Computed properties of ZrCr6P4 (P-6m2)

The starting structure is a calculated one, made by putting other elements into a structure from the Materials Project or the Crystallography Open Database and relaxing it with the learned potential PET-OMat.

r2SCAN: meta-GGA DFT (VASP), gave the structure
PBEsol: plane-wave DFT (VASP), relaxed for itself
PBEsol+SOC: plane-wave DFT (VASP), at the r2SCAN geometry

Computing times, on virtual CPUs of a shared Intel Xeon server
Method | k-points | One run
r2SCAN (VASP) | 5×5×9 | not given
r2SCAN (GPAW) | 5×5×9 | 8.3 min on 8 CPUs
PBEsol (VASP) | 5×5×9 | not given
PBEsol+SOC (VASP) | 5×5×9 | not given
SCAN (VASP) | 5×5×9 | not given
PBEsol+DMFT (w2dynamics) | 12×6×6 | not given
One run is the wall time to compute the 11-atom cell from scratch, at fixed geometry with those k-points, plus any analysis of its bands, orbitals and charges, which differs between methods. DMFT's k-points and times are for primitive cells, which can have fewer atoms, and one run covers its bands and all the iterations of its loop.

The properties listed below are for a state with no moment on Cr. The formation energy's elemental references include orthorhombic P. The density of states is a broadened average over interpolated bands, and can be 20% or more from the value at the Fermi level itself.

data_ZrCr6P4
_symmetry_space_group_name_H-M 'P-6m2'
_symmetry_Int_Tables_number 187
_cell_length_a 7.024
_cell_length_b 7.024
_cell_length_c 3.185
_cell_angle_alpha 90
_cell_angle_beta 90
_cell_angle_gamma 120
loop_
_atom_site_label
_atom_site_fract_x
_atom_site_fract_y
_atom_site_fract_z
P1 0 0 0
P2 0.0329 0.5165 0.5
Cr1 0.204 0.408 0
Cr2 0.2663 0.1331 0.5
Zr1 0.6667 0.3333 0

Method | Formation energy (eV/atom) | Volume per atom (Å³) | Density of states within 0.4 eV of E_F (states/eV per atom)
r2SCAN | −0.432 | 12.37 | 0.99
PBEsol | −0.653 | 12.16 | 1.09
PBEsol+SOC | n/a | n/a | 1.14

It has no band gap in r2SCAN, and the states at the Fermi level are mainly Cr d. The hybrid HSE06 in the program VASP has no result, as it failed a test of convergence. Dynamical mean-field theory (PBEsol+DMFT in w2dynamics; U = 4.5 eV and J = 0.7 eV on Cr d; a static U of 2 eV on P p) describes the paramagnet at 600 K. Such results depend on U and J, and some true Mott insulators stay metals. The paramagnet is a Fermi liquid. It has a mass enhancement of 1.7 and unscreened d moments of up to 0.8 μB.

At 0 K, the machine-learned potential SevenNet-0 finds it unstable, with imaginary vibration in a supercell of 22 atoms (down to 42i cm⁻¹).